Crystal record: Mn3Pd5Sn2 (R-3m)

The starting structure is Materials Project mp-1222087.

Method
VASP relaxed the atoms and the lattice in PBE, with PBE PAW potentials (Mn_pv, Pd, Sn_d), a 520 eV cutoff, Gaussian smearing of 0.1 eV and 7×7×7 k-points along the computed cell's own vectors. The spins are collinear and spin–orbit coupling is left out, so no moment has an orbital part. An atom's moment is the part within a sphere round it, so the atoms' moments needn't add up to the cell's. In a test, such moments on V to Ni lay typically 0.2 to 0.4 μB from measured ordered moments. In a test, a search of spin orders like the one below ended with antiparallel spins for three in four known antiferromagnets, and with parallel ones for seven in eight ferromagnets.

Computing times, on virtual CPUs of a shared Intel Xeon server
Method | k-points | Work | Runs | Total CPU time
PBE (VASP) | 7×7×7 | 1 cell of 20 atoms, relaxed | 4 | 29 h
A total includes any relaxation, mostly from another method's geometry, and further runs for band edges, spin states, other properties or references, whose cells and meshes can differ.

The PBE formation energy is against the pure elements, each relaxed by the same method, and has no fitted corrections. In a test on known compounds, such values lay typically 0.05 eV per atom from measured enthalpies, and over 0.18 in one case of ten. It doesn't show whether the crystal is stable against other compounds.

Structure
The crystal is trigonal (R-3m). Its 20-atom cell in JSON:
{"lattice_angstrom": [[2.2558, 3.9072, 0.0], [-2.2558, 3.9072, 0.0], [0.0, -2.6048, 18.5174]], "species": ["Mn", "Mn", "Mn", "Mn", "Mn", "Mn", "Pd", "Pd", "Pd", "Pd", "Pd", "Pd", "Pd", "Pd", "Pd", "Pd", "Sn", "Sn", "Sn", "Sn"], "fractional": [[0.0993, 0.0993, 0.298], [0.9007, 0.9007, 0.702], [0.5, 0.5, 0.5], [0.6988, 0.6988, 0.0964], [0.3012, 0.3012, 0.9036], [0.0, 0.0, 0.0], [0.7496, 0.7496, 0.2489], [0.5505, 0.5505, 0.6516], [0.1497, 0.1497, 0.4492], [0.3489, 0.3489, 0.0467], [0.9515, 0.9515, 0.8546], [0.0485, 0.0485, 0.1454], [0.8503, 0.8503, 0.5508], [0.4495, 0.4495, 0.3484], [0.6511, 0.6511, 0.9533], [0.2504, 0.2504, 0.7511], [0.601, 0.601, 0.8029], [0.2002, 0.2002, 0.6006], [0.7998, 0.7998, 0.3994], [0.399, 0.399, 0.1971]]}

Spin moments in μB, in the same order of atoms:
PBE: 3.92 3.92 3.92 3.95 3.95 4.02 0.06 0.07 0.06 0.24 0.11 0.11 0.06 0.07 0.24 0.06 −0.06 −0.05 −0.05 −0.06

Results
Net spin moment of the 20-atom cell: PBE gives 25.58 μB
Formation energy: PBE gives −0.340 eV/atom
Volume: PBE gives 16.32 Å³ per atom

In PBE the state given has parallel spins, and no gap or one of under 0.1 eV. Its spins started with sizes of 4 μB on Mn. The crystal was first relaxed from a start with parallel spins, and two other patterns of signs were then tried at that geometry. The first state is the one given. The nearest other had antiparallel spins that don't cancel, with a net moment of 17.23 μB for this cell, and lay 9 meV per atom of Mn above it. So small a difference leaves the true order open. The relaxation kept the symmetry of the atoms and their starting spins. Any distortions of under 0.02 Å were then averaged out.